Relaxed structures: InScB2N4

In InScB2N4, every N atom was replaced by P, As or Sb. Each began in the structure of InScB2N4, and the atoms and the lattice relaxed within its symmetry.

InScB2N4 (I-42m), relaxed in BEEF-vdW (VASP):
{"group": "I-42m", "cell": {"a": 4.105, "c": 9.441}, "sites": [["B", "4d", 0, 0.5, 0.25], ["In", "2a", 0, 0, 0], ["N", "8i", 0.2403, 0.2403, 0.3383], ["Sc", "2b", 0, 0, 0.5]]}

InScB2N4 (I-42m), relaxed in revTPSS (VASP):
{"group": "I-42m", "cell": {"a": 4.066, "c": 9.48}, "sites": [["B", "4d", 0, 0.5, 0.25], ["In", "2a", 0, 0, 0], ["N", "8i", 0.2404, 0.2404, 0.3374], ["Sc", "2b", 0, 0, 0.5]]}

InScB2P4 (I-42m), relaxed in PBEsol (GPAW):
{"group": "I-42m", "cell": {"a": 4.65, "c": 12.23}, "sites": [["B", "4d", 0, 0.5, 0.25], ["In", "2a", 0, 0, 0], ["P", "8i", 0.2334, 0.2334, 0.3401], ["Sc", "2b", 0, 0, 0.5]]}

InScB2P4 (I-42m), relaxed in BEEF-vdW (VASP):
{"group": "I-42m", "cell": {"a": 4.79, "c": 12.112}, "sites": [["B", "4d", 0, 0.5, 0.25], ["In", "2a", 0, 0, 0], ["P", "8i", 0.2355, 0.2355, 0.3406], ["Sc", "2b", 0, 0, 0.5]]}

InScB2As4 (I-42m), relaxed in PBEsol (GPAW):
{"group": "I-42m", "cell": {"a": 4.863, "c": 12.77}, "sites": [["As", "8i", 0.2316, 0.2316, 0.3419], ["B", "4d", 0, 0.5, 0.25], ["In", "2a", 0, 0, 0], ["Sc", "2b", 0, 0, 0.5]]}

InScB2As4 (I-42m), relaxed in BEEF-vdW (VASP):
{"group": "I-42m", "cell": {"a": 5.018, "c": 12.758}, "sites": [["As", "8i", 0.2325, 0.2325, 0.3423], ["B", "4d", 0, 0.5, 0.25], ["In", "2a", 0, 0, 0], ["Sc", "2b", 0, 0, 0.5]]}

InScB2Sb4 (I-42m), unstable to distortion according to a learned potential, relaxed in PBEsol (GPAW):
{"group": "I-42m", "cell": {"a": 5.186, "c": 14.051}, "sites": [["B", "4d", 0, 0.5, 0.25], ["In", "2a", 0, 0, 0], ["Sb", "8i", 0.2321, 0.2321, 0.3433], ["Sc", "2b", 0, 0, 0.5]]}

InScB2Sb4 (I-42m), unstable to distortion according to a learned potential, relaxed in BEEF-vdW (VASP):
{"group": "I-42m", "cell": {"a": 5.359, "c": 14.135}, "sites": [["B", "4d", 0, 0.5, 0.25], ["In", "2a", 0, 0, 0], ["Sb", "8i", 0.2309, 0.2309, 0.3434], ["Sc", "2b", 0, 0, 0.5]]}

InScB2Sb4 (I-42m), unstable to distortion according to a learned potential, relaxed in revTPSS (VASP):
{"group": "I-42m", "cell": {"a": 5.17, "c": 14.281}, "sites": [["B", "4d", 0, 0.5, 0.25], ["In", "2a", 0, 0, 0], ["Sb", "8i", 0.2323, 0.2323, 0.3429], ["Sc", "2b", 0, 0, 0.5]]}
